Relaxed structures: WRh3

In WRh3, one W atom in 6 was replaced by Zr, In or Hf. All runs used one cell of 24 atoms, in which the atoms and the lattice relaxed.

Zr substituting for W in WRh3 (P63/mmc), 1 in 6, relaxed in r2SCAN:
{"group": "R32", "cell": {"a": 9.495, "c": 13.105}, "sites": [["Rh", "9d", 0, 0.8342, 0], ["Rh", "9e", 0, 0.5003, 0.5], ["Rh", "18f", 0.0007, 0.8305, 0.669], ["Rh", "18f", 0.0048, 0.502, 0.8327], ["W", "6c", 0, 0, 0.168], ["W", "9d", 0, 0.3347, 0], ["Zr", "3b", 0, 0, 0.5]]}

Zr substituting for W in WRh3 (P63/mmc), 1 in 6, relaxed in PBEsol:
{"group": "R32", "cell": {"a": 9.447, "c": 13.056}, "sites": [["Rh", "9d", 0, 0.8339, 0], ["Rh", "9e", 0, 0.5004, 0.5], ["Rh", "18f", 0.0007, 0.8305, 0.6689], ["Rh", "18f", 0.0045, 0.5021, 0.8328], ["W", "6c", 0, 0, 0.168], ["W", "9d", 0, 0.3347, 0], ["Zr", "3b", 0, 0, 0.5]]}

Zr substituting for W in WRh3 (P63/mmc), 1 in 6, relaxed in HSE06:
{"group": "R32", "cell": {"a": 9.447, "c": 13.029}, "sites": [["Rh", "9d", 0, 0.5004, 0], ["Rh", "9e", 0, 0.834, 0.5], ["Rh", "18f", 0.0009, 0.8304, 0.1691], ["Rh", "18f", 0.0047, 0.502, 0.3328], ["W", "6c", 0, 0, 0.3319], ["W", "9e", 0, 0.3347, 0.5], ["Zr", "3a", 0, 0, 0]]}

In substituting for W in WRh3 (P63/mmc), 1 in 6, relaxed in r2SCAN:
{"group": "R32", "cell": {"a": 9.477, "c": 13.137}, "sites": [["In", "3a", 0, 0, 0], ["Rh", "9d", 0, 0.5012, 0], ["Rh", "9e", 0, 0.8337, 0.5], ["Rh", "18f", 0.0007, 0.8307, 0.1699], ["Rh", "18f", 0.0061, 0.5024, 0.3328], ["W", "6c", 0, 0, 0.3312], ["W", "9e", 0, 0.3334, 0.5]]}

In substituting for W in WRh3 (P63/mmc), 1 in 6, relaxed in PBEsol:
{"group": "R32", "cell": {"a": 9.432, "c": 13.088}, "sites": [["In", "3a", 0, 0, 0], ["Rh", "9d", 0, 0.5013, 0], ["Rh", "9e", 0, 0.8334, 0.5], ["Rh", "18f", 0.0006, 0.8305, 0.1698], ["Rh", "18f", 0.0058, 0.5026, 0.3328], ["W", "6c", 0, 0, 0.3313], ["W", "9e", 0, 0.3335, 0.5]]}

In substituting for W in WRh3 (P63/mmc), 1 in 6, relaxed in HSE06:
{"group": "R32", "cell": {"a": 9.424, "c": 13.08}, "sites": [["In", "3b", 0, 0, 0.5], ["Rh", "9d", 0, 0.8335, 0], ["Rh", "9e", 0, 0.5013, 0.5], ["Rh", "18f", 0.001, 0.8308, 0.6701], ["Rh", "18f", 0.0063, 0.5026, 0.8329], ["W", "6c", 0, 0, 0.169], ["W", "9d", 0, 0.3333, 0]]}

Hf substituting for W in WRh3 (P63/mmc), 1 in 6, relaxed in r2SCAN:
{"group": "R32", "cell": {"a": 9.489, "c": 13.098}, "sites": [["Hf", "3b", 0, 0, 0.5], ["Rh", "9d", 0, 0.834, 0], ["Rh", "9e", 0, 0.5003, 0.5], ["Rh", "18f", 0.0006, 0.8307, 0.6689], ["Rh", "18f", 0.0042, 0.5016, 0.8328], ["W", "6c", 0, 0, 0.168], ["W", "9d", 0, 0.3344, 0]]}

Hf substituting for W in WRh3 (P63/mmc), 1 in 6, relaxed in PBEsol:
{"group": "R32", "cell": {"a": 9.443, "c": 13.05}, "sites": [["Hf", "3a", 0, 0, 0], ["Rh", "9d", 0, 0.5005, 0], ["Rh", "9e", 0, 0.8338, 0.5], ["Rh", "18f", 0.0006, 0.8306, 0.1688], ["Rh", "18f", 0.004, 0.5018, 0.3328], ["W", "6c", 0, 0, 0.3319], ["W", "9e", 0, 0.3344, 0.5]]}

Hf substituting for W in WRh3 (P63/mmc), 1 in 6, relaxed in HSE06:
{"group": "R32", "cell": {"a": 9.444, "c": 13.026}, "sites": [["Hf", "3b", 0, 0, 0.5], ["Rh", "9d", 0, 0.8339, 0], ["Rh", "9e", 0, 0.5004, 0.5], ["Rh", "18f", 0.0009, 0.8305, 0.669], ["Rh", "18f", 0.0044, 0.5018, 0.8329], ["W", "6c", 0, 0, 0.1682], ["W", "9d", 0, 0.3344, 0]]}
